Relaxed structures from a DFT study of interstitial Si in La2O3 (P-3m1)

They can include metastable forms and reference structures, such as a clean host or a free molecule. Learned potentials proposed many of the starting structures, and made any amorphous part.

A periodic cell (La24O36Si), relaxed in HSE06:
61
Lattice="7.8705 0 -6.1266 -3.9353 6.8161 -6.1266 3.9353 6.8161 6.1266" pbc="T T T"
O 3.959 6.74 -12.13
O 5.836 5.543 -8.351
O 3.965 9.024 -8.152
O 1.988 5.683 -8.115
La 3.995 4.493 -7.645
La 6.043 7.768 -7.631
La 1.949 7.992 -7.559
O -0.282 6.641 -6.269
O 5.911 3.32 -6.14
O 4.299 6.583 -6.115
O 5.919 10.229 -6.011
O 7.879 6.805 -5.835
O 2.1 8.036 -5.1
La 2.215 5.664 -4.99
La 4.043 9.138 -4.658
La 3.933 2.206 -4.563
La -1.998 5.67 -4.63
La 0.045 8.986 -4.556
La 7.871 2.183 -4.466
La 5.929 5.711 -4.528
La 7.843 9.047 -4.505
La 5.909 12.47 -4.549
O 3.975 4.456 -3.98
O 5.899 1.104 -3.909
O 7.877 4.452 -3.918
O -1.981 7.958 -3.919
O 5.884 7.995 -3.857
O 7.841 11.316 -3.927
O 3.933 11.38 -3.926
O 0.234 4.675 -3.611
Si 0.509 6.297 -2.969
O 2.145 5.987 -2.441
O 5.894 5.744 -2.174
O 3.769 9.024 -2.218
O 1.882 12.445 -2.192
O 3.938 2.26 -2.111
O 9.816 5.665 -2.11
O 7.856 9.023 -2.119
O 0.164 9.116 -2.06
O -0.017 2.221 -2.043
La 1.991 1.063 -1.462
La 7.806 4.538 -1.456
La 3.936 4.563 -1.528
La 5.822 7.973 -1.461
La -0.041 11.336 -1.482
La 3.866 11.364 -1.511
La 9.802 7.915 -1.443
La -0.075 4.357 -1.113
La 2.022 8.028 -1.08
O 5.846 3.772 -0.132
O 1.972 3.473 -0.02
O 3.907 6.809 0.025
O 7.868 6.821 0.044
O 5.796 10.15 0.058
O 2.141 10.264 0.15
La 5.849 5.657 1.525
La 1.971 5.645 1.635
La 4 9.204 1.714
O 3.896 4.471 2.223
O 5.886 7.948 2.232
O 2.025 7.969 2.197

A periodic cell (La24O36Si, charge +4), relaxed in DD-RSH-CAM:
61
Lattice="7.8705 0 -6.1266 -3.9353 6.8161 -6.1266 3.9353 6.8161 6.1266" pbc="T T T"
Si 3.937 6.817 -10.741
O 1.837 5.614 -8.346
O 6.028 5.6 -8.347
O 3.947 9.236 -8.347
La 3.905 4.625 -7.697
La 2.056 7.941 -7.697
La 5.852 7.884 -7.697
O 3.936 6.817 -6.231
O 2.211 3.348 -6.115
O 7.8 7.057 -6.117
O 1.798 10.043 -6.117
O 5.978 3.389 -6.011
O -0.051 6.76 -6.011
O 5.886 10.301 -6.012
La 3.916 2.314 -4.706
La 7.897 2.794 -4.722
La -1.527 5.397 -4.723
La 0.045 9.087 -4.706
La 7.848 9.051 -4.704
La 5.442 12.261 -4.723
La 2.084 5.649 -4.599
La 5.873 5.798 -4.6
La 3.849 9.005 -4.6
O 6.541 0.789 -4.124
O -2.583 7.578 -4.133
O 7.858 12.086 -4.125
O 0.258 4.393 -3.929
O 4 4.551 -3.941
O 7.874 4.843 -3.931
O 1.942 7.895 -3.943
O 5.866 8.006 -3.943
O 3.679 11.216 -3.931
O 4.072 2.181 -2.309
O -0.147 9.017 -2.312
O 7.884 9.254 -2.311
O 9.862 5.74 -2.152
O 0.042 2.224 -2.148
O 2.024 5.672 -2.11
O 5.885 5.735 -2.11
O 3.9 9.048 -2.111
O 1.906 12.487 -2.149
La 2.03 1.106 -1.573
La 0.086 4.504 -1.573
La 3.998 4.495 -1.554
La 7.867 4.638 -1.574
La 1.895 7.926 -1.557
La 5.917 8.033 -1.555
La 9.835 8.021 -1.572
La -0.056 11.323 -1.572
La 3.858 11.311 -1.573
O 1.956 3.344 0.071
O 7.94 6.842 0.069
O 1.915 10.268 0.07
O 3.937 6.818 0.156
La 5.75 5.69 1.513
La 2.054 5.808 1.513
La 4.008 8.95 1.513
O 3.886 4.512 2.171
O 5.959 7.924 2.172
O 1.967 8.013 2.171
O 3.93 6.815 6.032

A periodic cell (La24O36Si, charge +3, net moment 1 μB), relaxed in DD-RSH-CAM:
61
Lattice="7.8705 0 -6.1266 -3.9353 6.8161 -6.1266 3.9353 6.8161 6.1266" pbc="T T T"
O 4.378 5.002 -9.969
Si 4.809 6.331 -9.15
O 2.069 5.539 -8.366
O 4.057 9.193 -8.189
O 5.672 5.853 -7.867
La 2.062 7.886 -7.655
La 6.024 8.261 -7.201
La 3.754 4.374 -7.142
O 5.95 3.357 -6.133
O 0.139 6.852 -6.114
O 6.228 10.397 -6.073
O 3.662 6.893 -5.951
O 1.845 10.175 -6.046
La -1.708 5.545 -5.47
La -0.012 9.107 -4.661
La 5.916 12.532 -4.697
La 7.852 2.334 -4.61
La 5.869 5.719 -4.609
La 3.777 9.023 -4.603
La 3.965 2.167 -4.527
La 1.887 5.753 -4.509
La 7.956 9.206 -4.479
O 3.898 4.505 -4.095
O 5.916 8.015 -4.096
O 3.956 11.353 -4.07
O -0.172 4.621 -3.991
O 7.819 4.588 -4.004
O 5.942 1.126 -3.946
O -2.176 7.388 -3.863
O 1.866 7.967 -3.836
O 9.769 5.706 -2.26
O -0.146 9.113 -2.26
O 3.956 2.263 -2.183
O -0.012 2.357 -2.244
O 5.84 5.686 -2.219
O 3.903 9.033 -2.249
O 1.908 5.596 -2.085
O 7.813 9.19 -2.128
O 2.038 12.473 -2.022
La 4.073 11.268 -1.752
La -0.087 11.418 -1.664
La 1.913 1.227 -1.607
La 3.929 4.514 -1.553
La -0.117 4.552 -1.588
La 7.835 4.636 -1.573
La 5.833 7.945 -1.559
La 1.891 7.957 -1.476
La 9.856 7.968 -1.514
O 5.776 10.177 -0.078
O 7.921 6.795 0.015
O 3.947 6.865 -0.023
O 0.034 6.998 0.006
O 1.929 10.107 0.004
O 1.911 3.146 0.114
La 1.925 5.744 1.479
La 5.884 5.673 1.48
La 3.918 9.084 1.481
O 3.906 4.59 2.096
O 5.884 7.926 2.157
O 1.949 7.976 2.199
O 3.848 6.842 5.95

A periodic cell (La24O36Si, charge +2), relaxed in DD-RSH-CAM:
61
Lattice="7.8705 0 -6.1266 -3.9353 6.8161 -6.1266 3.9353 6.8161 6.1266" pbc="T T T"
O 4.404 4.976 -9.992
Si 4.724 6.427 -9.189
O 1.974 5.517 -8.365
O 4.049 9.272 -8.121
O 5.748 5.848 -7.988
La 2.106 7.855 -7.704
La 3.798 4.434 -7.254
La 5.993 8.206 -7.238
O 5.912 3.412 -6.174
O 0.162 6.835 -6.105
O 6.24 10.394 -6.056
O 3.703 6.866 -5.967
O 1.833 10.22 -6.019
La -1.679 5.528 -5.405
La -0.022 9.079 -4.655
La 7.862 2.28 -4.552
La 5.877 5.7 -4.603
La 3.79 9.035 -4.613
La 5.965 12.559 -4.643
La 3.904 2.207 -4.543
La 1.914 5.741 -4.524
La 7.955 9.208 -4.514
O 5.915 8.01 -4.107
O 3.944 11.354 -4.072
O 5.854 1.182 -3.988
O 3.907 4.524 -4.04
O -0.11 4.576 -4.016
O 7.823 4.572 -3.992
O -2.087 7.401 -3.927
O 1.883 7.965 -3.85
O 3.908 9.017 -2.256
O -0.017 2.345 -2.233
O 3.934 2.265 -2.168
O 5.84 5.698 -2.214
O 9.777 5.719 -2.244
O -0.141 9.097 -2.242
O 7.817 9.204 -2.172
O 1.913 5.598 -2.087
O 2.014 12.469 -1.989
La 4.034 11.245 -1.733
La 1.911 1.222 -1.578
La -0.127 4.555 -1.588
La 5.866 7.958 -1.563
La -0.097 11.403 -1.634
La 3.935 4.507 -1.542
La 7.836 4.677 -1.539
La 1.89 7.941 -1.484
La 9.845 7.987 -1.501
O 11.671 6.875 -0.135
O 5.84 10.161 -0.076
O 3.942 6.849 0.003
O 7.859 6.844 -0.033
O 0.035 6.969 0.003
O 1.952 10.078 -0.005
O 1.908 3.139 0.135
La 1.92 5.727 1.493
La 5.865 5.659 1.491
La 3.918 9.052 1.489
O 3.892 4.574 2.127
O 5.868 7.909 2.184
O 1.947 7.965 2.201

A periodic cell (La24O36Si, charge +1, net moment 1 μB), relaxed in DD-RSH-CAM:
61
Lattice="7.8705 0 -6.1266 -3.9353 6.8161 -6.1266 3.9353 6.8161 6.1266" pbc="T T T"
Si 4.335 6.159 -9.173
O 5.798 5.761 -8.466
O 1.833 5.588 -8.327
O 4.005 9.157 -8.204
La 2.059 7.839 -7.689
La 6.044 8.114 -7.617
La 3.78 4.312 -7.23
O 5.84 3.465 -6.235
O 7.768 6.814 -6.229
O 0.124 6.815 -6.056
O 6.052 10.291 -6.063
O 3.855 6.809 -5.955
La -1.658 5.743 -5.003
La 5.747 12.505 -4.665
La 5.891 5.691 -4.61
La 3.93 9.039 -4.631
La 0.102 9.161 -4.625
La 3.915 2.193 -4.52
La 7.948 2.166 -4.545
La 1.989 5.753 -4.537
La 7.867 9.184 -4.532
O 5.866 1.144 -3.991
O 3.918 4.485 -4.021
O 7.845 4.514 -3.983
O 0.021 4.575 -3.968
O 5.933 7.971 -3.975
O -1.783 8.072 -3.994
O 3.876 11.318 -4.003
O 1.98 7.986 -3.89
O 7.924 11.5 -3.767
O -0.047 2.325 -2.237
O 1.96 5.696 -2.153
O 5.86 5.669 -2.211
O 9.777 5.71 -2.178
O 3.928 9.038 -2.211
O 3.962 2.229 -2.15
O 7.826 9.067 -2.133
O 0.078 9.186 -2.138
O 1.993 12.534 -2.091
La 1.905 1.227 -1.558
La 7.806 4.57 -1.551
La 3.925 11.282 -1.612
La 3.915 4.504 -1.528
La -0.042 4.56 -1.537
La 1.971 7.944 -1.488
La 5.847 7.904 -1.529
La 9.851 7.981 -1.534
La -0.032 11.463 -1.531
O 1.921 3.453 -0.107
O 5.855 10.135 -0.052
O 5.852 3.483 0.015
O 3.947 6.838 -0.013
O 7.838 6.756 0.086
O 2.008 10.293 0.073
La 1.92 5.67 1.52
La 5.86 5.696 1.52
La 3.895 9.106 1.497
O 1.909 7.956 2.133
O 3.893 4.611 2.182
O 5.856 7.965 2.195
O 3.925 6.913 5.97

A periodic cell (La24O36Si), relaxed in DD-RSH-CAM:
61
Lattice="7.8705 0 -6.1266 -3.9353 6.8161 -6.1266 3.9353 6.8161 6.1266" pbc="T T T"
O 3.965 6.735 -12.125
O 5.834 5.54 -8.362
O 3.959 9.024 -8.157
O 1.987 5.684 -8.104
La 3.997 4.497 -7.652
La 6.046 7.752 -7.635
La 1.949 7.991 -7.563
O -0.307 6.635 -6.27
O 5.91 3.315 -6.148
O 4.316 6.558 -6.114
O 5.907 10.236 -6.002
O 7.872 6.817 -5.817
O 2.107 8.042 -5.134
La 2.232 5.665 -5.001
La 4.047 9.148 -4.654
La 3.934 2.206 -4.554
La -1.998 5.674 -4.629
La 7.87 2.181 -4.453
La 5.93 5.716 -4.52
La 0.054 8.972 -4.541
La 7.838 9.044 -4.493
La 5.907 12.47 -4.543
O 3.979 4.451 -3.973
O 5.898 1.104 -3.912
O 7.875 4.45 -3.915
O -1.976 7.96 -3.917
O 5.878 8.002 -3.854
O 7.836 11.317 -3.926
O 3.93 11.383 -3.918
O 0.253 4.681 -3.594
Si 0.545 6.267 -2.964
O 2.16 5.997 -2.459
O 5.895 5.751 -2.175
O 3.768 9.027 -2.22
O 1.875 12.442 -2.197
O 3.94 2.257 -2.107
O 9.816 5.666 -2.117
O 7.852 9.025 -2.121
O 0.159 9.117 -2.053
O -0.021 2.21 -2.049
La 1.991 1.054 -1.47
La 7.804 4.54 -1.46
La 3.941 4.56 -1.532
La 9.795 7.914 -1.453
La 5.82 7.977 -1.469
La -0.048 11.338 -1.495
La 3.86 11.37 -1.504
La -0.088 4.334 -1.105
La 2.026 8.037 -1.081
O 5.847 3.801 -0.137
O 1.956 3.496 -0.03
O 3.901 6.819 0.025
O 7.876 6.825 0.045
O 5.791 10.151 0.061
O 2.153 10.259 0.155
La 5.842 5.654 1.526
La 1.967 5.645 1.633
La 4.003 9.205 1.719
O 3.892 4.463 2.222
O 5.889 7.947 2.233
O 2.022 7.971 2.197

A periodic cell (La24O36Si, charge +1, net moment 1 μB), relaxed in HSE06:
61
Lattice="7.8705 0 -6.1266 -3.9353 6.8161 -6.1266 3.9353 6.8161 6.1266" pbc="T T T"
O 5.779 5.587 -8.324
O 3.962 9.048 -8.274
O 1.993 5.717 -8.219
La 3.928 4.466 -7.731
La 5.989 7.845 -7.686
La 1.911 8.039 -7.676
O -0.009 6.903 -6.269
O 5.852 3.324 -6.172
O 2.002 3.465 -6.056
O 4.057 6.819 -6.062
O 5.857 10.29 -6.113
O 7.8 6.809 -5.971
O 7.837 13.582 -6.049
La 2.262 5.739 -5.003
La -2.116 5.688 -4.675
La 3.899 2.287 -4.631
La 0.068 8.988 -4.554
La 7.865 9.04 -4.639
La 4.031 9.159 -4.632
La 5.862 12.51 -4.615
La 7.848 2.2 -4.53
La 5.919 5.75 -4.545
O 7.853 4.492 -4.02
O 3.949 4.574 -3.971
O -2.008 7.959 -3.995
O 2.144 8.061 -3.996
O 7.816 11.321 -4.006
O 5.858 1.147 -3.932
O 5.912 7.983 -3.897
O 3.894 11.428 -3.947
O 0.055 4.682 -3.778
Si 0.386 6.18 -3.048
O 1.862 5.755 -2.329
O 3.891 2.324 -2.229
O 5.893 5.694 -2.152
O 9.793 5.672 -2.209
O 7.866 9.038 -2.21
O 1.908 12.523 -2.174
O -0.035 2.26 -2.13
O 0.065 9.156 -2.078
O 4.006 9.18 -2.137
La 1.984 1.161 -1.523
La 7.848 4.508 -1.52
La 3.893 4.563 -1.531
La 5.904 7.947 -1.486
La 9.79 7.911 -1.521
La 2.101 8.108 -1.48
La -0.063 11.387 -1.54
La 3.907 11.455 -1.526
La -0.146 4.324 -1.107
O 5.856 3.447 -0.098
O 1.919 3.457 -0.104
O 3.84 6.816 -0.098
O 7.879 6.837 -0.013
O 2.106 10.29 0.064
La 1.959 5.694 1.514
La 5.854 5.673 1.512
La 3.937 9.181 1.588
O 3.909 4.514 2.143
O 2.002 7.973 2.148
O 5.849 7.956 2.137

A periodic cell (La24O36Si, charge +1, net moment 1 μB), relaxed in DD-RSH-CAM:
61
Lattice="7.8705 0 -6.1266 -3.9353 6.8161 -6.1266 3.9353 6.8161 6.1266" pbc="T T T"
O 5.765 5.588 -8.329
O 3.961 9.046 -8.273
O 1.992 5.719 -8.22
La 3.922 4.464 -7.742
La 5.987 7.835 -7.688
La 1.907 8.041 -7.683
O -0.006 6.913 -6.282
O 5.853 3.321 -6.177
O 2.014 3.479 -6.05
O 4.061 6.816 -6.051
O 5.847 10.3 -6.111
O 7.784 6.805 -5.958
O 7.844 13.573 -6.039
La 2.279 5.742 -5.005
La -2.12 5.684 -4.665
La 3.901 2.29 -4.628
La 7.867 9.033 -4.633
La 4.033 9.168 -4.621
La 5.864 12.514 -4.612
La 7.853 2.196 -4.518
La 5.923 5.756 -4.535
La 0.069 8.982 -4.548
O 7.85 4.488 -4.019
O 3.954 4.577 -3.969
O -2.005 7.956 -3.991
O 2.146 8.075 -3.996
O 7.813 11.316 -4.008
O 5.86 1.15 -3.929
O 5.91 7.988 -3.892
O 3.894 11.433 -3.944
O 0.057 4.68 -3.763
Si 0.398 6.157 -3.047
O 1.864 5.759 -2.345
O 3.89 2.325 -2.235
O 5.896 5.701 -2.152
O 9.794 5.669 -2.212
O 7.869 9.037 -2.213
O 1.906 12.522 -2.174
O -0.038 2.253 -2.129
O 0.062 9.153 -2.076
O 4.01 9.185 -2.135
La 1.987 1.161 -1.532
La 7.848 4.505 -1.524
La 3.897 4.565 -1.54
La 5.908 7.949 -1.489
La 9.785 7.907 -1.528
La 2.106 8.113 -1.494
La -0.067 11.384 -1.548
La 3.905 11.46 -1.53
La -0.157 4.311 -1.102
O 1.904 3.468 -0.114
O 5.848 3.454 -0.111
O 3.828 6.815 -0.106
O 7.885 6.843 -0.015
O 2.124 10.289 0.066
La 1.955 5.689 1.516
La 5.854 5.673 1.521
La 3.935 9.178 1.598
O 3.908 4.513 2.143
O 2 7.968 2.15
O 5.852 7.957 2.134
